Relaxed structures: Si

The amount of C in strained Si was varied, by putting it in place of one Si atom (site 2 of 2) in cells of 32, 16 and 8 atoms. In each cell the atoms and the lattice normal to the strained plane relaxed.

C substituting for Si (site 2 of 2) in Si (R-3), under -1% of biaxial strain in the (0001) plane, 3.12% C, relaxed in PBEsol (VASP):
{"group": "R3", "cell": {"a": 9.275, "c": 22.251}, "sites": [["C", "3a", 0, 0, 0.0779], ["Si", "3a", 0, 0, 0.168], ["Si", "3a", 0, 0, 0.3215], ["Si", "3a", 0, 0, 0.4291], ["Si", "3a", 0, 0, 0.5703], ["Si", "3a", 0, 0, 0.6787], ["Si", "3a", 0, 0, 0.8182], ["Si", "3a", 0, 0, 0.9273], ["Si", "9b", 0.0073, 0.7459, 0.3129], ["Si", "9b", 0.03, 0.7624, 0.5594], ["Si", "9b", 0.033, 0.8079, 0.0634], ["Si", "9b", 0.0464, 0.7721, 0.8085], ["Si", "9b", 0.0977, 0.4052, 0.8572], ["Si", "9b", 0.0991, 0.3952, 0.607], ["Si", "9b", 0.1015, 0.3988, 0.1057], ["Si", "9b", 0.1146, 0.3936, 0.3556]]}

C substituting for Si (site 2 of 2) in Si (R-3), under -1% of biaxial strain in the (0001) plane, 6.25% C, relaxed in PBEsol (VASP):
{"group": "R3", "cell": {"a": 9.275, "c": 10.919}, "sites": [["C", "3a", 0, 0, 0.8475], ["Si", "3a", 0, 0, 0.1453], ["Si", "3a", 0, 0, 0.3643], ["Si", "3a", 0, 0, 0.6647], ["Si", "9b", 0.0226, 0.2705, 0.3799], ["Si", "9b", 0.0306, 0.2267, 0.8772], ["Si", "9b", 0.1008, 0.7062, 0.7848], ["Si", "9b", 0.1123, 0.7126, 0.2842]]}

C substituting for Si (site 2 of 2) in Si (R-3), under -1% of biaxial strain in the (0001) plane, 12.5% C, relaxed in PBEsol (VASP):
{"group": "R3", "cell": {"a": 9.275, "c": 4.936}, "sites": [["C", "3a", 0, 0, 0.2878], ["Si", "3a", 0, 0, 0.6737], ["Si", "9b", 0.0103, 0.7968, 0.2038], ["Si", "9b", 0.134, 0.3869, 0.4757]]}
